Cs2CaMgAs2 (P-4m2)

This crystal was derived from Cs2CaMgBi2 (P-4m2) by replacing Bi by As.

How was it computed?
Structure relaxed by r2SCAN in our DFT code. Also run on that structure: the hybrid HSE06 (our DFT code).

Computing times, on virtual CPUs of a shared AMD EPYC server
Method | k-points | One run
r2SCAN (our DFT code) | 5×5×3 | 24 s on 1 CPU
r2SCAN+D3(BJ) (VASP) | 5×5×3 | not given
mTASK (VASP) | 5×5×3 | not given
r2SCAN0 (VASP) | 3×3×2 | not given
HSE06 (our DFT code) | 3×3×2 | 39 s on 1 CPU
One run is the wall time to compute the 6-atom cell from scratch, at fixed geometry with those k-points, plus any analysis of its bands, orbitals and charges, which differs between methods.

For the thermal conductivity, force constants were fitted to randomly displaced supercells, with k-meshes of their own, for the phonons' Boltzmann equation with three-phonon, four-phonon and isotope scattering. The crystal is perfect, ordered and at its 0 K volume, and conduction and scattering by electrons are left out. With r2SCAN or PBEsol, half of about 90 measured crystals came within a fifth and nine in ten within a factor of 2, not counting the softest and most anharmonic, for which no value is given. Heat that tunnels between modes is added, by Wigner's formula. A random alloy can conduct several times less than an ordered one, and tens of times less if its masses differ widely. A learned potential lacks long-range dipole forces, and is typically 10 to 25% from DFT.

Where are the atoms?
The crystal is tetragonal (P-4m2). Its primitive cell in extended XYZ format, in Å:
6
Lattice="4.9029 0 0 0 4.9029 0 0 0 8.4775" pbc="T T T"
Mg 2.451 2.451 0
Ca 0 0 0
Cs 0 2.451 3.084
Cs 2.451 0 5.393
As 0 2.451 6.99
As 2.451 0 1.488

What does the calculation predict?
Band gap (eV): r2SCAN gives 1.67, HSE06 gives 1.87
Formation energy (eV/atom): r2SCAN gives −0.940
Volume per atom (Å³): r2SCAN gives 33.96
Mean lattice thermal conductivity at 300 K (W/(m K)): r2SCAN gives 1.16

In r2SCAN the gap is indirect; the valence edge is mainly As p; the conduction edge is mainly Cs s and Mg s. mTASK in the program VASP disagrees on the band gap, giving 3.37 eV. r2SCAN0 typically makes a semiconductor's gap 0.7 eV too wide. The hybrid r2SCAN0 in the program VASP disagrees on the band gap, giving 2.76 eV.

What is known of its stability?
At 0 K, r2SCAN finds no imaginary vibration at the zone centre.